Relaxed structures: Pu2Rh2In

A uniaxial stress strained Pu2Rh2In along [100]. Positive strain is tensile. Indices refer to the conventional cell of the ordered crystal (P4/mbm). The atoms and the rest of the lattice relaxed, so that the only stress is the imposed one.

Pu2Rh2In (P4/mbm), +0.8% uniaxial strain along [100], spin-polarized, relaxed in PBEsol:
{"group": "Pbam", "cell": {"a": 7.392, "b": 7.474, "c": 3.655}, "sites": [["In", "2a", 0, 0, 0], ["Pu", "4h", 0.164, 0.6651, 0.5], ["Rh", "4g", 0.1383, 0.3605, 0]]}

Pu2Rh2In (P4/mbm), +1.6% uniaxial strain along [100], spin-polarized, relaxed in PBEsol:
{"group": "Pbam", "cell": {"a": 7.371, "b": 7.533, "c": 3.643}, "sites": [["In", "2a", 0, 0, 0], ["Pu", "4h", 0.1634, 0.6655, 0.5], ["Rh", "4g", 0.1377, 0.3599, 0]]}

Pu2Rh2In (P4/mbm), +2.4% uniaxial strain along [100], spin-polarized, relaxed in PBEsol:
{"group": "Pbam", "cell": {"a": 7.349, "b": 7.593, "c": 3.632}, "sites": [["In", "2a", 0, 0, 0], ["Pu", "4h", 0.1628, 0.666, 0.5], ["Rh", "4g", 0.1373, 0.3594, 0]]}

Pu2Rh2In (P4/mbm), +2.4% uniaxial strain along [100], other dimensions held, spin-polarized, relaxed in PBEsol:
{"group": "Pbam", "cell": {"a": 7.415, "b": 7.593, "c": 3.667}, "sites": [["In", "2a", 0, 0, 0], ["Pu", "4h", 0.1631, 0.6657, 0.5], ["Rh", "4g", 0.1376, 0.3596, 0]]}
